Relaxed structures from a DFT study of B on Sc's site in Sc2O3 (Ia-3)

They can include metastable forms and reference structures, such as a clean host or a free molecule. Learned potentials proposed many of the starting structures, and made any amorphous part.

A periodic cell (BO48Sc31, charge +4), relaxed in r2SCAN:
80
Lattice="0 0 -9.8336 0 9.8336 0 9.8336 0 0" pbc="T T T"
O 6.293 3.647 -8.935
O 1.331 6.379 -8.856
O 8.622 8.556 -8.9
O 3.254 1.248 -8.63
O 8.867 1.427 -8.637
O 0.933 3.624 -8.596
O 5.818 6.364 -8.598
O 6.165 0.958 -8.47
O 3.628 3.988 -8.487
O 8.487 5.835 -8.474
O 3.731 8.387 -8.394
Sc 4.948 2.525 -7.767
Sc 9.683 7.216 -7.663
Sc 7.757 0.018 -7.417
Sc 2.122 4.948 -7.394
Sc 7.022 4.873 -7.4
B 2.835 0.965 -7.299
O 2.884 8.937 -7.307
Sc 0.004 2.513 -7.135
Sc 5.029 7.256 -7.009
O 1.536 1.038 -6.756
O 8.533 3.978 -6.355
O 6.206 8.874 -6.362
O 3.85 1.341 -6.338
O 3.642 5.859 -6.31
O 5.836 3.474 -6.229
O 0.924 6.28 -6.201
O 8.89 8.443 -6.217
O 3.461 8.539 -6.054
O 8.551 1.283 -5.923
O 1.385 3.627 -5.903
O 6.347 6.165 -5.881
Sc 4.978 0.047 -4.976
Sc 7.41 2.791 -4.955
Sc 2.435 2.155 -4.921
Sc 4.926 4.901 -4.919
Sc 9.817 4.892 -4.937
Sc 2.4 6.949 -4.901
Sc 7.38 7.72 -4.929
Sc 9.817 9.786 -4.917
O 6.309 1.275 -4.046
O 3.523 3.613 -4.012
O 8.45 6.225 -3.996
O 1.431 8.541 -4.004
O 0.954 1.387 -3.725
O 8.882 3.527 -3.671
O 3.972 6.313 -3.659
O 5.82 8.472 -3.678
O 3.648 0.924 -3.604
O 6.205 3.954 -3.551
O 8.556 8.919 -3.558
O 1.279 5.845 -3.537
Sc 4.91 2.464 -2.837
Sc 9.827 7.366 -2.821
Sc 2.144 0.019 -2.501
Sc 6.995 0.007 -2.506
Sc 2.804 4.886 -2.504
Sc 7.702 4.936 -2.5
Sc 0.006 2.513 -2.187
Sc 4.921 7.381 -2.158
O 8.513 0.984 -1.481
O 1.28 4.001 -1.418
O 6.201 5.904 -1.423
O 5.8 1.372 -1.3
O 3.957 3.499 -1.308
O 8.882 6.348 -1.314
O 0.947 8.475 -1.254
O 3.64 8.898 -1.344
O 1.386 1.306 -0.997
O 8.446 3.655 -0.985
O 3.505 6.191 -0.994
O 6.291 8.595 -0.909
Sc 9.72 0.112 -0.178
Sc 2.44 7.615 -0.174
Sc 7.352 2.162 -0.052
Sc 4.918 4.908 -0.054
Sc 9.808 4.947 -0.066
Sc 4.929 0.044 -0.024
Sc 2.401 2.842 -0.027
Sc 7.383 7.059 -0.048

A periodic cell (BO48Sc31, charge +4), relaxed in r2SCAN:
80
Lattice="0 0 -9.8336 0 9.8336 0 9.8336 0 0" pbc="T T T"
Sc 0.06 0.035 -9.82
Sc 7.409 2.1 -9.814
Sc 2.412 2.762 -9.782
Sc 0.025 4.927 -9.831
Sc 4.931 4.891 -9.831
O 8.555 8.551 -8.863
O 6.316 3.611 -8.786
O 1.409 6.251 -8.838
O 3.355 1.057 -8.66
O 5.889 6.349 -8.574
O 8.9 1.383 -8.514
O 0.927 3.559 -8.52
O 1.534 9.131 -8.458
O 6.208 0.89 -8.441
O 3.622 3.923 -8.415
O 8.589 5.897 -8.403
O 3.851 8.535 -8.399
B 2.854 9.604 -8.03
Sc 4.88 2.373 -7.869
Sc 0.059 7.399 -7.681
Sc 7.121 4.973 -7.453
Sc 2.12 4.913 -7.359
Sc 7.756 9.811 -7.363
Sc 9.777 2.516 -7.052
Sc 4.995 7.302 -7.103
O 2.905 9.661 -6.498
O 8.422 3.895 -6.292
O 3.613 6.02 -6.277
O 6.113 8.847 -6.293
O 0.903 6.248 -6.167
O 8.878 8.411 -6.179
O 1.762 0.659 -6.087
O 5.51 3.108 -5.989
O 4.521 1.997 -5.893
O 1.344 3.549 -5.857
O 6.307 6.081 -5.891
O 8.598 1.249 -5.834
Sc 9.782 4.883 -4.889
Sc 7.377 7.671 -4.896
Sc 0.054 9.747 -4.866
Sc 5.038 0.067 -4.843
Sc 2.455 2.184 -4.779
Sc 7.464 2.715 -4.807
Sc 4.882 4.973 -4.812
Sc 2.349 6.908 -4.821
O 8.426 6.173 -3.957
O 1.479 8.493 -3.961
O 6.379 1.232 -3.915
O 3.517 3.671 -3.881
O 0.951 1.378 -3.622
O 8.903 3.485 -3.597
O 3.954 6.32 -3.592
O 5.847 8.448 -3.627
O 3.669 0.919 -3.546
O 6.218 3.951 -3.537
O 1.269 5.793 -3.508
O 8.577 8.851 -3.514
Sc 4.933 2.462 -2.756
Sc 9.828 7.352 -2.764
Sc 2.801 4.896 -2.366
Sc 7.717 4.895 -2.423
Sc 2.155 9.815 -2.439
Sc 7.087 9.796 -2.4
Sc 0.019 2.445 -2.078
Sc 4.938 7.359 -2.084
O 8.573 0.937 -1.362
O 6.219 5.842 -1.369
O 3.659 8.872 -1.352
O 1.304 3.957 -1.331
O 8.911 6.301 -1.274
O 0.957 8.427 -1.265
O 5.854 1.369 -1.244
O 3.983 3.471 -1.215
O 1.438 1.28 -0.952
O 8.451 3.63 -0.895
O 3.556 6.189 -0.89
O 6.331 8.534 -0.899
Sc 7.445 7.053 -0.018
Sc 2.456 7.694 -0.033
Sc 4.964 9.791 -0.007

A periodic cell (BO96Sc63, charge +4), relaxed in r2SCAN:
160
Lattice="-9.8336 -9.8336 0 -9.8336 0 -9.8336 0 -9.8336 -9.8336" pbc="T T T"
O -11.115 -11.097 -18.723
O -13.786 -13.338 -18.405
O -16.052 -15.748 -18.315
Sc -12.571 -14.661 -17.293
Sc -11.895 -9.824 -17.204
Sc -14.756 -12.304 -16.867
Sc -9.853 -7.298 -16.902
O -6.96 -9.941 -16.377
O -13.425 -10.821 -16.159
O -16.035 -13.848 -16.136
O -10.725 -11.218 -16.031
O -8.114 -9.094 -15.987
O -14.169 -16.541 -15.851
O -15.178 -17.645 -15.756
O -18.286 -16.095 -15.701
O -13.356 -13.572 -15.697
O -11.056 -8.541 -15.687
Sc -9.885 -14.766 -14.768
Sc -17.231 -12.636 -14.768
Sc -12.273 -11.969 -14.763
Sc -14.738 -9.848 -14.772
Sc -14.637 -19.552 -14.663
Sc -12.231 -16.906 -14.67
Sc -14.8 -14.686 -14.659
Sc -9.786 -9.883 -14.711
Sc -7.382 -7.621 -14.611
O -11.228 -13.469 -13.803
O -8.339 -11.14 -13.822
O -13.322 -8.55 -13.836
O -13.318 -18.388 -13.746
O -16.164 -15.983 -13.715
O -10.767 -16.158 -13.462
O -15.707 -13.33 -13.454
O -13.77 -11.244 -13.474
O -8.886 -8.422 -13.457
O -10.771 -6.3 -13.457
O -13.456 -15.698 -13.367
O -8.561 -13.855 -13.358
O -18.394 -13.809 -13.356
O -11.073 -10.781 -13.364
O -6.184 -8.879 -13.381
Sc -14.738 -17.173 -12.578
Sc -9.832 -12.303 -12.617
Sc -11.943 -14.751 -12.281
Sc -12.617 -9.827 -12.32
Sc -7.702 -9.826 -12.253
Sc -11.95 -4.906 -12.291
Sc -16.896 -14.715 -12.242
Sc -2.776 -9.843 -12.233
Sc -9.816 -17.205 -11.952
Sc -14.723 -12.295 -11.955
Sc -4.932 -12.28 -11.929
Sc -9.84 -7.36 -11.927
O -11.097 -18.713 -11.22
O -8.525 -15.696 -11.219
O -13.456 -13.813 -11.235
O -16.023 -10.778 -11.226
O -6.195 -10.755 -11.211
O -11.126 -8.881 -11.23
O -8.556 -5.839 -11.2
O -10.76 -13.35 -11.13
O -18.726 -11.227 -11.123
O -8.887 -11.215 -11.13
O -13.828 -8.445 -11.13
O -3.964 -8.428 -11.098
O -5.866 -6.304 -11.083
O -10.773 -3.51 -11.121
O -11.214 -16.029 -10.779
O -6.301 -13.467 -10.765
O -16.127 -13.444 -10.756
O -13.357 -11.115 -10.776
O -3.51 -11.115 -10.76
O -8.44 -8.533 -10.765
O -11.241 -6.186 -10.749
Sc -7.421 -16.875 -9.851
Sc -12.259 -12.637 -9.858
Sc -17.225 -11.948 -9.91
Sc -14.71 -9.856 -9.907
Sc -12.266 -2.765 -9.854
Sc -9.825 -14.739 -9.843
Sc -7.374 -11.939 -9.817
Sc -9.83 -9.834 -9.829
Sc -4.908 -9.821 -9.802
Sc -12.274 -7.724 -9.845
Sc -2.447 -7.706 -9.823
Sc -7.383 -7.022 -9.799
Sc -9.829 -4.898 -9.842
Sc -4.915 -4.933 -9.841
O -8.432 -13.463 -8.887
O -11.239 -11.115 -8.897
O -6.301 -8.534 -8.883
O -3.521 -6.188 -8.896
O -8.441 -3.558 -8.882
O -13.362 -6.213 -8.806
O -16.329 -8.75 -8.709
O -8.895 -16.128 -8.564
O -13.819 -13.314 -8.585
O -11.126 -13.807 -8.461
O -5.854 -11.229 -8.536
O -13.499 -8.92 -8.491
O -10.799 -8.447 -8.539
O -0.915 -8.416 -8.546
O -8.913 -6.27 -8.529
O -8.309 -0.68 -8.496
O -15.83 -11.09 -8.426
O -8.553 -10.775 -8.438
O -3.601 -8.888 -8.412
O -6.202 -5.82 -8.393
O -11.088 -3.918 -8.41
B -16.827 -10.025 -8.07
Sc -14.804 -7.434 -7.904
Sc -9.843 -12.293 -7.724
Sc -4.909 -7.374 -7.708
Sc -9.779 -2.411 -7.714
Sc -7.718 -14.751 -7.388
Sc -11.97 -9.836 -7.392
Sc -7.027 -9.833 -7.371
Sc -7.736 -4.89 -7.376
Sc -2.791 -4.927 -7.392
Sc -4.837 -2.494 -7.129
Sc -9.855 -7.386 -7.03
O -13.609 -10.74 -6.309
O -8.562 -8.884 -6.326
O -11.256 -5.899 -6.29
O -1.277 -5.859 -6.342
O -6.231 -3.746 -6.313
O -8.901 -13.377 -6.214
O -10.843 -11.234 -6.217
O -5.849 -8.447 -6.203
O -3.965 -6.293 -6.198
O -8.934 -3.533 -6.19
O -6.297 -11.134 -5.857
O -11.259 -8.566 -5.855
O -8.475 -6.187 -5.864
O -3.524 -3.61 -5.905
Sc -12.31 -11.941 -4.908
Sc -9.846 -9.839 -4.929
Sc -7.379 -7.719 -4.936
Sc -2.432 -7.028 -4.913
Sc -4.896 -4.897 -4.919
Sc -0.007 -4.902 -4.905
Sc -7.477 -2.914 -4.826
O -8.457 -11.124 -3.997
O -6.301 -6.187 -4.004
O -1.415 -3.623 -3.99
O -8.898 -8.445 -3.651
O -5.874 -3.51 -3.626
O -4.028 -1.348 -3.639
O -11.142 -10.777 -3.524
O -6.192 -8.898 -3.544
O -3.625 -5.843 -3.547
Sc -9.848 -12.283 -2.816
Sc -4.915 -7.376 -2.841
Sc -7.716 -9.832 -2.504
Sc -7 -4.946 -2.439
O -3.629 -3.966 -1.394
O -5.846 -6.342 -1.281
O -8.405 -8.538 -0.986
Sc -9.794 -9.773 -0.022
Sc -4.912 -4.9 -0.017

A periodic cell (BO48Sc31, charge -2), relaxed in r2SCAN:
80
Lattice="0 0 -9.8336 0 9.8336 0 9.8336 0 0" pbc="T T T"
Sc 0.039 0.041 -9.795
Sc 4.908 0.01 -9.802
Sc 7.377 2.104 -9.832
Sc 0.012 4.938 -9.805
Sc 7.401 7.045 -9.799
Sc 2.542 7.742 -9.775
O 3.694 1.436 -9.118
O 6.313 3.627 -8.912
O 8.527 8.558 -8.859
O 1.421 6.241 -8.847
O 4.148 8.297 -8.719
O 8.91 1.39 -8.528
O 0.938 3.521 -8.549
O 5.902 6.292 -8.532
O 6.245 0.931 -8.433
O 3.623 4.027 -8.447
O 8.57 5.851 -8.424
O 1.465 8.997 -8.212
Sc 4.875 2.416 -7.749
Sc 0.086 7.434 -7.587
Sc 2.09 4.882 -7.37
Sc 7.03 4.927 -7.374
Sc 7.709 9.814 -7.352
Sc 4.843 7.447 -7.068
Sc 0.021 2.42 -7.024
B 1.688 9.229 -6.804
O 1.432 0.75 -6.384
O 8.566 3.921 -6.324
O 3.568 5.909 -6.334
O 6.141 8.91 -6.319
O 5.889 3.572 -6.228
O 0.852 6.144 -6.197
O 8.716 8.358 -6.176
O 4.1 1.591 -6.088
O 3.379 8.671 -6.022
O 8.51 1.242 -5.865
O 1.381 3.529 -5.856
O 6.267 6.219 -5.857
Sc 2.309 7.163 -5.085
Sc 4.83 0.04 -5.022
Sc 7.353 2.781 -4.951
Sc 4.878 4.946 -4.95
Sc 0.077 9.65 -4.972
Sc 2.509 2.071 -4.94
Sc 9.816 4.854 -4.877
Sc 7.295 7.696 -4.879
O 6.311 1.284 -4.011
O 3.501 3.64 -3.99
O 8.417 6.167 -3.947
O 1.417 8.517 -3.811
O 0.939 1.357 -3.654
O 3.972 6.345 -3.657
O 8.854 3.474 -3.62
O 1.259 5.862 -3.55
O 5.814 8.479 -3.635
O 3.625 0.938 -3.503
O 6.193 3.985 -3.546
O 8.55 8.837 -3.499
Sc 4.925 2.46 -2.825
Sc 9.831 7.359 -2.746
Sc 7.034 0.002 -2.48
Sc 2.811 4.965 -2.502
Sc 2.114 0.018 -2.416
Sc 7.706 4.894 -2.444
Sc 0.02 2.444 -2.124
Sc 4.907 7.399 -2.124
O 8.586 0.915 -1.366
O 1.289 4.003 -1.42
O 6.215 5.87 -1.388
O 3.639 8.908 -1.41
O 5.915 1.417 -1.324
O 4.006 3.581 -1.332
O 8.892 6.298 -1.263
O 0.942 8.448 -1.165
O 3.514 6.222 -0.95
O 6.368 8.551 -0.968
O 1.392 1.318 -0.933
O 8.462 3.62 -0.927
Sc 2.508 2.834 -0.025
Sc 4.93 4.936 0.001

A periodic cell (BO48Sc31, charge +3, atomic moments summing to 0.9 μB), relaxed in r2SCAN:
80
Lattice="0 0 -9.8336 0 9.8336 0 9.8336 0 0" pbc="T T T"
Sc 4.944 0.018 -9.82
Sc 7.387 2.125 -9.832
Sc 2.405 2.78 -9.798
Sc 4.919 4.895 -9.832
Sc 7.411 7.023 -9.828
O 6.308 3.617 -8.889
O 1.388 6.273 -8.865
O 8.51 8.55 -8.896
O 3.141 1.161 -8.553
O 8.88 1.391 -8.555
O 0.933 3.566 -8.547
O 5.867 6.308 -8.547
O 1.431 9.16 -8.47
O 6.155 0.933 -8.419
O 3.629 3.95 -8.43
O 8.557 5.869 -8.421
O 3.95 8.462 -8.305
B 2.301 0.25 -7.711
Sc 4.896 2.456 -7.729
Sc 0.006 7.369 -7.71
Sc 2.122 4.929 -7.383
Sc 7.073 4.858 -7.39
Sc 7.733 9.822 -7.384
Sc 0.047 2.442 -7.07
O 3.393 9.052 -7.103
Sc 5.079 7.247 -7.007
O 1.58 0.845 -6.575
O 8.56 3.913 -6.334
O 3.643 5.975 -6.283
O 6.191 8.84 -6.265
O 5.84 3.465 -6.196
O 0.92 6.263 -6.195
O 8.902 8.424 -6.216
O 4.189 1.491 -6.063
O 8.553 1.246 -5.87
O 1.422 3.58 -5.876
O 6.371 6.129 -5.839
Sc 0.061 9.762 -4.953
Sc 2.497 2.1 -4.927
Sc 7.427 2.764 -4.924
Sc 4.94 4.883 -4.875
Sc 9.82 4.858 -4.934
Sc 7.432 7.684 -4.891
Sc 5.091 0.044 -4.832
Sc 2.378 6.87 -4.84
O 1.533 8.516 -4.053
O 3.535 3.596 -3.956
O 8.473 6.177 -3.966
O 6.385 1.249 -3.941
O 0.982 1.355 -3.716
O 8.897 3.493 -3.645
O 3.983 6.297 -3.609
O 5.898 8.413 -3.593
O 3.687 0.881 -3.531
O 6.218 3.935 -3.523
O 1.295 5.794 -3.52
O 8.62 8.881 -3.533
Sc 4.927 2.447 -2.779
Sc 0.017 7.338 -2.797
Sc 7.726 4.9 -2.452
Sc 2.15 9.826 -2.474
Sc 2.824 4.879 -2.409
Sc 7.078 9.795 -2.408
Sc 0.021 2.457 -2.146
Sc 4.918 7.357 -2.072
O 8.557 0.958 -1.409
O 1.295 3.969 -1.373
O 6.212 5.856 -1.381
O 5.835 1.36 -1.253
O 8.902 6.319 -1.29
O 0.957 8.43 -1.296
O 3.64 8.901 -1.293
O 3.974 3.47 -1.248
O 1.419 1.288 -1.002
O 8.457 3.627 -0.944
O 3.522 6.21 -0.901
O 6.288 8.555 -0.857
Sc -0.001 0.038 -0.043
Sc 0.003 4.925 -0.01
Sc 2.416 7.743 -0.019

A periodic cell (BO48Sc31, charge +3, atomic moments summing to 0.9 μB), relaxed in r2SCAN:
80
Lattice="0 0 -9.8336 0 9.8336 0 9.8336 0 0" pbc="T T T"
Sc 4.955 0.059 -9.789
Sc 2.497 7.783 -9.781
O 3.676 1.482 -9.187
O 6.268 3.646 -8.894
O 8.488 8.547 -8.862
O 1.353 6.332 -8.839
O 8.904 1.411 -8.574
O 0.903 3.616 -8.583
O 5.777 6.394 -8.546
O 6.243 0.972 -8.409
O 3.598 4.017 -8.443
O 8.479 5.837 -8.429
O 1.273 9.032 -8.256
O 3.858 8.844 -8.203
Sc 4.869 2.442 -7.778
Sc 9.713 7.268 -7.647
Sc 7.755 0.01 -7.364
Sc 2.102 4.93 -7.383
Sc 6.943 4.911 -7.383
O 1.805 9.826 -7.258
Sc 9.696 2.631 -7.123
Sc 4.939 7.363 -6.981
B 3.318 9.537 -7.007
O 3.776 1.021 -6.455
O 8.476 4.013 -6.321
O 3.61 5.883 -6.292
O 6.227 8.885 -6.28
O 5.762 3.45 -6.186
O 0.911 6.24 -6.173
O 8.9 8.432 -6.146
O 8.621 1.299 -5.88
O 1.368 3.448 -5.938
O 3.471 8.581 -5.883
O 6.286 6.192 -5.847
Sc 2.541 2.135 -4.875
Sc 7.363 2.793 -4.918
Sc 4.899 4.919 -4.907
Sc 9.823 4.887 -4.876
Sc 2.422 7.01 -4.897
Sc 7.365 7.681 -4.887
Sc 4.985 9.815 -4.874
Sc 9.75 9.753 -4.779
O 6.334 1.272 -4.003
O 3.5 3.622 -3.99
O 8.463 6.19 -3.961
O 1.396 8.547 -3.925
O 1.007 1.395 -3.738
O 8.867 3.504 -3.643
O 3.958 6.326 -3.619
O 5.845 8.439 -3.62
O 3.678 0.949 -3.544
O 6.198 3.967 -3.537
O 1.279 5.85 -3.53
O 8.543 8.872 -3.471
Sc 4.937 2.483 -2.77
Sc 0.021 7.343 -2.75
Sc 7.69 4.925 -2.451
Sc 2.16 0.013 -2.429
Sc 7.005 0.004 -2.428
Sc 2.808 4.961 -2.441
Sc 0.006 2.499 -2.147
Sc 4.907 7.388 -2.087
O 8.544 0.965 -1.426
O 1.264 4.026 -1.432
O 6.183 5.876 -1.382
O 5.886 1.417 -1.286
O 3.971 3.594 -1.319
O 8.862 6.344 -1.277
O 3.65 8.914 -1.302
O 0.984 8.445 -1.18
O 1.367 1.309 -0.978
O 8.451 3.652 -0.953
O 3.49 6.266 -0.889
O 6.315 8.566 -0.926
Sc 9.754 0.068 -0.078
Sc 7.369 2.161 -0.004
Sc 2.426 2.873 -0.04
Sc 4.888 4.94 -0.001
Sc 9.822 4.97 -0.037
Sc 7.356 7.056 0.001

A periodic cell (BO48Sc31, charge +4), relaxed in HSE06:
80
Lattice="0 0 -9.8336 0 9.8336 0 9.8336 0 0" pbc="T T T"
O 3.46 1.048 -8.918
O 6.247 3.616 -8.879
O 8.606 8.528 -8.868
O 1.336 6.387 -8.829
O 8.894 1.388 -8.581
O 0.898 3.612 -8.571
O 5.723 6.395 -8.565
O 3.792 8.611 -8.592
O 6.195 0.925 -8.488
O 8.439 5.812 -8.452
O 3.583 3.836 -8.44
O 2.907 9.723 -8.316
Sc 4.919 2.415 -7.699
Sc 9.65 7.177 -7.636
Sc 2.098 4.914 -7.372
Sc 6.939 4.891 -7.372
Sc 7.75 9.825 -7.381
Sc 9.764 2.536 -7.08
Sc 4.913 7.38 -6.994
B 2.862 0.142 -6.39
O 3.813 1.21 -6.256
O 8.485 3.969 -6.341
O 3.589 5.931 -6.324
O 6.18 8.893 -6.313
O 1.547 0.568 -6.247
O 5.783 3.456 -6.213
O 0.902 6.235 -6.182
O 8.867 8.417 -6.201
O 8.55 1.28 -5.897
O 1.344 3.539 -5.906
O 6.255 6.204 -5.889
O 3.355 8.725 -5.948
Sc 7.376 2.791 -4.933
Sc 4.882 4.917 -4.928
Sc 9.801 4.887 -4.9
Sc 2.386 7.017 -4.902
Sc 7.374 7.693 -4.926
Sc 0.01 9.771 -4.893
Sc 4.987 9.828 -4.864
Sc 2.412 2.148 -4.838
O 6.314 1.278 -4.016
O 3.505 3.629 -3.996
O 8.43 6.192 -3.977
O 1.392 8.518 -3.909
O 3.946 6.309 -3.657
O 0.937 1.387 -3.64
O 8.856 3.513 -3.642
O 6.182 3.975 -3.565
O 5.858 8.431 -3.649
O 3.634 0.952 -3.538
O 1.267 5.841 -3.538
O 8.547 8.868 -3.534
Sc 4.905 2.478 -2.823
Sc 9.809 7.353 -2.797
Sc 2.131 0.006 -2.461
Sc 2.785 4.895 -2.5
Sc 7.682 4.912 -2.474
Sc 7.052 9.832 -2.529
Sc 4.93 7.332 -2.165
Sc 9.81 2.491 -2.149
O 8.514 0.973 -1.44
O 1.262 3.993 -1.394
O 6.18 5.842 -1.366
O 3.67 8.847 -1.428
O 5.87 1.401 -1.326
O 3.928 3.493 -1.292
O 8.857 6.321 -1.29
O 0.951 8.46 -1.209
O 8.43 3.645 -0.951
O 3.498 6.162 -0.979
O 6.373 8.543 -0.982
O 1.355 1.296 -0.939
Sc 9.698 0.081 -0.154
Sc 2.469 7.619 -0.182
Sc 5.069 9.826 -0.161
Sc 2.348 2.846 -0.051
Sc 7.359 2.155 -0.004
Sc 4.88 4.873 -0.005
Sc 9.786 4.938 -0.039
Sc 7.357 7.019 -0.018

A periodic cell (BO48Sc31, charge +3, net moment 1 μB), relaxed in HSE06:
80
Lattice="0 0 -9.8336 0 9.8336 0 9.8336 0 0" pbc="T T T"
O 3.434 1.161 -8.883
O 6.25 3.6 -8.888
O 8.601 8.521 -8.866
O 1.336 6.378 -8.827
O 4.064 8.256 -8.715
O 8.884 1.384 -8.575
O 0.905 3.603 -8.563
O 6.183 0.918 -8.459
O 5.819 6.301 -8.546
O 3.593 3.894 -8.446
O 8.472 5.804 -8.444
O 2.748 0.113 -8.249
Sc 4.916 2.438 -7.705
Sc 9.656 7.18 -7.636
Sc 2.101 4.922 -7.366
Sc 6.956 4.882 -7.37
Sc 7.749 9.82 -7.371
Sc 9.797 2.496 -7.065
Sc 4.898 7.377 -7.039
B 2.838 0.191 -6.612
O 1.508 0.644 -6.256
O 3.809 1.252 -6.289
O 8.507 3.95 -6.33
O 3.593 5.926 -6.312
O 6.176 8.883 -6.311
O 5.791 3.461 -6.208
O 0.9 6.244 -6.178
O 8.863 8.408 -6.192
O 3.314 8.754 -6.057
O 8.533 1.273 -5.882
O 1.356 3.553 -5.894
O 6.279 6.185 -5.872
Sc 7.373 2.788 -4.927
Sc 4.891 4.923 -4.921
Sc 9.806 4.886 -4.893
Sc 2.39 7.041 -4.923
Sc 7.357 7.693 -4.913
Sc 0.009 9.776 -4.891
Sc 4.944 9.829 -4.903
Sc 2.418 2.124 -4.85
O 6.288 1.272 -4.022
O 3.507 3.623 -3.993
O 8.434 6.193 -3.97
O 1.391 8.525 -3.907
O 3.944 6.322 -3.662
O 5.831 8.444 -3.651
O 0.926 1.389 -3.634
O 8.859 3.513 -3.637
O 6.184 3.965 -3.552
O 3.626 0.944 -3.55
O 1.274 5.852 -3.541
O 8.539 8.87 -3.521
Sc 4.904 2.462 -2.813
Sc 9.813 7.356 -2.784
Sc 2.79 4.905 -2.504
Sc 7.687 4.909 -2.475
Sc 7.016 9.828 -2.506
Sc 2.122 0.007 -2.448
Sc 4.924 7.343 -2.158
Sc 9.805 2.493 -2.14
O 8.513 0.961 -1.426
O 1.261 4.003 -1.399
O 6.184 5.846 -1.383
O 3.657 8.871 -1.437
O 5.843 1.369 -1.306
O 3.933 3.499 -1.293
O 8.863 6.312 -1.285
O 0.957 8.47 -1.192
O 3.504 6.17 -0.985
O 6.352 8.535 -0.965
O 1.351 1.314 -0.939
O 8.423 3.635 -0.945
Sc 9.716 0.08 -0.138
Sc 2.526 7.635 -0.122
Sc 5 9.762 -0.063
Sc 7.332 2.132 -0.009
Sc 2.364 2.865 -0.048
Sc 4.898 4.882 -0.01
Sc 9.789 4.932 -0.034
Sc 7.356 7.007 -0.02

A periodic cell (BO48Sc31, charge +2), relaxed in HSE06:
80
Lattice="0 0 -9.8336 0 9.8336 0 9.8336 0 0" pbc="T T T"
O 3.745 1.509 -9.241
O 6.255 3.635 -8.915
O 8.62 8.536 -8.867
O 1.318 6.353 -8.838
O 8.904 1.396 -8.581
O 0.906 3.597 -8.563
O 6.245 0.92 -8.467
O 3.588 4.034 -8.452
O 5.772 6.396 -8.548
O 3.795 8.511 -8.475
O 8.453 5.821 -8.442
O 2.589 9.21 -8.013
Sc 4.845 2.393 -7.813
Sc 9.666 7.191 -7.637
Sc 2.091 4.921 -7.377
Sc 6.934 4.877 -7.38
Sc 7.757 9.826 -7.382
Sc 9.78 2.518 -7.082
Sc 4.904 7.36 -6.971
B 2.808 9.799 -6.612
O 3.785 1.111 -6.395
O 8.497 3.962 -6.346
O 3.585 5.91 -6.289
O 6.194 8.874 -6.314
O 1.515 0.506 -6.242
O 5.779 3.461 -6.218
O 0.896 6.238 -6.175
O 8.858 8.398 -6.185
O 8.543 1.276 -5.889
O 1.353 3.515 -5.904
O 6.267 6.185 -5.866
O 3.402 8.658 -5.838
Sc 2.441 2.063 -4.909
Sc 7.356 2.79 -4.946
Sc 4.879 4.892 -4.931
Sc 9.809 4.877 -4.892
Sc 2.402 7.016 -4.888
Sc 7.36 7.696 -4.904
Sc 0.01 9.766 -4.889
Sc 4.957 9.83 -4.916
O 6.302 1.281 -4.031
O 3.495 3.601 -4.026
O 8.433 6.187 -3.974
O 1.379 8.514 -3.879
O 0.944 1.388 -3.659
O 3.638 0.943 -3.557
O 8.855 3.511 -3.648
O 6.188 3.975 -3.559
O 3.952 6.307 -3.637
O 5.836 8.448 -3.644
O 1.261 5.843 -3.538
O 8.535 8.862 -3.515
Sc 4.911 2.482 -2.825
Sc 9.809 7.354 -2.782
Sc 7.016 0.001 -2.49
Sc 2.8 4.914 -2.495
Sc 7.686 4.914 -2.471
Sc 2.127 0.015 -2.445
Sc 0.002 2.504 -2.149
Sc 4.919 7.378 -2.13
O 8.534 0.966 -1.431
O 3.976 3.597 -1.352
O 1.266 4.017 -1.42
O 6.191 5.875 -1.385
O 3.639 8.879 -1.389
O 5.901 1.415 -1.349
O 8.862 6.319 -1.283
O 0.943 8.469 -1.186
O 1.351 1.318 -0.966
O 8.438 3.643 -0.958
O 3.49 6.227 -0.956
O 6.334 8.561 -0.955
Sc 4.926 0.105 -0.062
Sc 9.736 0.107 -0.137
Sc 2.47 7.676 -0.088
Sc 7.347 2.15 -0.017
Sc 2.462 2.856 -0.038
Sc 4.888 4.927 -0.013
Sc 9.807 4.927 -0.038
Sc 7.352 7.047 -0.023
